Crystal record: Hf2VW (Fm-3m)

Hf2VW was modelled from Nb2VW (Fm-3m) by replacing Nb by Hf.

The geometry is from r2SCAN (our DFT code, 500 eV cutoff) under symmetry constraints. Values from the hybrid HSE06 (our DFT code) and PBEsol (our DFT code) follow a separate relaxation.

Computing times, on virtual CPUs of a shared AMD EPYC server
Method | k-points | One run
r2SCAN (our DFT code) | 11×11×11 | 58 s on 1 CPU
r2SCAN (VASP) | 11×11×11 | not given
PBEsol (our DFT code) | 11×11×11 | 34 s on 1 CPU
r2SCAN+D3(BJ) (our DFT code) | 11×11×11 | 30 s on 1 CPU
HSE06 (our DFT code) | 9×9×9 | 65 s on 12 CPUs
PBEsol+DMFT (w2dynamics) | 16×16×16 | not given
One run is the wall time to compute the 4-atom cell from scratch, at fixed geometry with those k-points, plus any analysis of its bands, orbitals and charges, which differs between methods. DMFT's k-points and times are for primitive cells, which can have fewer atoms, and one run covers its bands and all the iterations of its loop.

r2SCAN tends to overstate a metal's moments. HSE06 tends to make a metal's bands too wide and its moments too large, so a GGA is often nearer to measurement. The density of states is a broadened average over interpolated bands, and can be 20% or more from the value at the Fermi level itself. Bulk Hf2VW was computed with parallel spins. At its relaxed geometry under PBEsol, the lower of two antiparallel starts ends within 15 meV per magnetic atom, so the true order is left open. That test may not hold for r2SCAN, which finds much larger moments.

Property | Method and value
Formation energy (eV/atom) | r2SCAN gives 0.066, HSE06 gives 0.012, PBEsol gives 0.160
Spin moment per atom (μB) | r2SCAN gives 0.64, HSE06 gives 0.60, PBEsol gives 0.64
Volume per atom (Å³) | r2SCAN gives 18.48, HSE06 gives 18.65, PBEsol gives 17.86
Bulk modulus (GPa) | PBEsol gives 151
Density of states at E_F (states/eV per atom) | r2SCAN gives 1.10, HSE06 gives 0.97, PBEsol gives 1.34
Shear modulus (GPa) | PBEsol gives 46

It has no band gap in r2SCAN, and the states at the Fermi level are mainly W d and Hf d. It has none in HSE06 either. In VASP, r2SCAN converged to another spin state. LDA in the program VASP disagrees on the density of states at E_F, giving 1.69 states/eV per atom. Dynamical mean-field theory (PBEsol+DMFT in w2dynamics; U = 4.9 eV and J = 0.64 eV on V d) describes the paramagnet at 600 K. Such results depend on U and J. The paramagnet is a bad metal, in which d electrons of V scatter too strongly to form quasiparticles, so it has no mass enhancement. It has unscreened d moments of up to 2.4 μB.

At 0 K, PBEsol finds no imaginary vibration at the zone centre. In r2SCAN it is unstable against its elements.

The crystal is cubic, Fm-3m (No. 225), with a = 6.662 Å. Its sites are V 4a (0, 0, 0); Hf 8c (1/4, 1/4, 1/4); W 4b (0, 0, 1/2).